Computed properties of BiAlSe3 (R3c)

BiAlSe3 was derived from InAlO3 (R3c; itself made from In2O3 by substitution) by replacing O by Se, then replacing In by Bi.

Method
GPAW relaxed the cell in PBE, with GPAW's PBE PAW data sets, plane waves to 550 eV, Gaussian smearing of 0.02 eV. That geometry also served for the hybrid PBE0 (VASP) and r2SCAN+D3(BJ) (VASP). A copy was also relaxed with the machine-learned potential MACE-MPA-0.

Computing times, on virtual CPUs of a shared server
Method | k-points | One run
PBE (GPAW) | 5×5×5 | 2.9 min on 2 CPUs
r2SCAN+D3(BJ) (VASP) | 5×5×5 | not given
PBE0 (VASP) | 3×3×3 | not given
MACE-MPA-0 | n/a | under 1 s on 1 CPU
One run is the wall time to compute the 10-atom cell from scratch, at fixed geometry with those k-points, plus any analysis of its bands, orbitals and charges, which differs between methods.

The PBE0 k-mesh misses a band edge, which was reached by a step of 0.12 eV along the PBE bands. Spin-orbit coupling is left out of the properties listed below, though the crystal holds Bi. In PBE, the conduction edge lies off the points of symmetry and was only roughly located, which at times puts the electron mass 10% or more off. In PBE, the valence edge lies off the points of symmetry and was only roughly located, which at times puts the hole mass 10% or more off.

Structure
Trigonal, R3c (No. 161, hexagonal axes), with a = 7.055 Å, c = 17.964 Å
Se 18b (0.3462, 0.0756, 0.0803)
Al 6a (0, 0, 0.1513)
Bi 6a (0, 0, 0.3579)

Al has 6 Se at 2.56 to 2.69 Å; Bi has 6 Se at 2.88 to 3.01 Å.

Properties
Band gap (eV): PBE gives 1.00, PBE0 gives 2.18, r2SCAN+D3(BJ) gives 1.24
Formation energy (eV/atom): PBE gives −0.510, MACE-MPA-0 gives −0.499
Volume per atom (Å³): PBE gives 25.81, MACE-MPA-0 gives 25.66
Bulk modulus (GPa): MACE-MPA-0 gives 45
Harmonic-mean electron mass (m_e): PBE gives 0.957, r2SCAN+D3(BJ) gives 0.805
Harmonic-mean hole mass (m_e): PBE gives 0.47, r2SCAN+D3(BJ) gives 0.50
Highest TO phonon at Γ (cm⁻¹): MACE-MPA-0 gives 239

In PBE the gap is indirect; the valence edge is mainly Se p; the conduction edge is mainly Se p and Al s.

Stability
At 0 K, local-orbital PBE in the program CP2K finds no imaginary vibration at the zone centre.